Tl2Ga2S3Se (Cm)

Tl2Ga2S3Se was derived from In2Ga2S3Se (Cm; itself made from GaS by substitution) by replacing In by Tl.

r2SCAN+rVV10: meta-GGA DFT (our DFT code), gave the structure
HSE06: hybrid DFT (our DFT code), at the r2SCAN+rVV10 geometry
rVV10: plane-wave DFT (our DFT code), relaxed for itself
HSE12s: hybrid DFT (our DFT code), at the r2SCAN+rVV10 geometry

Computing times, on virtual CPUs of a shared AMD EPYC server
Method | k-points | One run
r2SCAN+rVV10 (our DFT code) | 10×6×10 | 2.6 min on 2 CPUs
r2SCAN+rVV10 (VASP) | 10×6×10 | not given
rVV10 (our DFT code) | 10×6×10 | 3.3 min on 1 CPU
r2SCAN (our DFT code) | 10×6×10 | 2.9 min on 1 CPU
MS-B86bl (VASP) | 10×6×10 | not given
HSE06 (our DFT code) | 6×3×6 | 72 s on 4 CPUs
HSE12s (our DFT code) | 6×3×6 | 56 s on 4 CPUs
One run is the wall time to compute the 8-atom cell from scratch, at fixed geometry with those k-points, plus any analysis of its bands, orbitals and charges, which differs between methods.

An atom moved by 1.4 Å as the cell relaxed, so its bonds may not be those that it was built with. Spin-orbit coupling is left out of the properties listed below, though the crystal holds Tl. The formation energy's elemental references include the S8 molecule. HSE12s is a refit of the screened hybrid HSE06, with more exact exchange of half the range.

Property | r2SCAN+rVV10 | HSE06 | rVV10 | HSE12s
Band gap (eV) | 1.81 | 2.17 | 1.37 | 2.11
Formation energy (eV/atom) | −0.722 | n/a | −0.630 | n/a
Volume per atom (Å³) | 25.77 | n/a | 27.02 | n/a
Harmonic-mean electron mass (m_e) | 0.672 | n/a | 0.207 | n/a
Harmonic-mean hole mass (m_e) | 0.65 | n/a | 0.69 | n/a
Highest TO phonon at Γ (cm⁻¹) | 366 | n/a | 339 | n/a

In r2SCAN+rVV10 the gap is indirect; the valence edge is mainly S p, Se p and Tl s.

At 0 K, r2SCAN+rVV10 finds no imaginary vibration at the zone centre.

The crystal is monoclinic, Cm (No. 8), with a = 17.142 Å, b = 3.774 Å, c = 6.546 Å, β = 103.2°. Its sites are S 2a (0.6018, 0, 0.931), 2a (0.1933, 0, 0.432), 2a (0.3044, 0, 0.058); Ga 2a (0.1720, 0, 0.071), 2a (0.3246, 0, 0.417); Se 2a (0.9032, 0, 0.574); Tl 2a (0.5652, 0, 0.465), 2a (0.9357, 0, 0.051).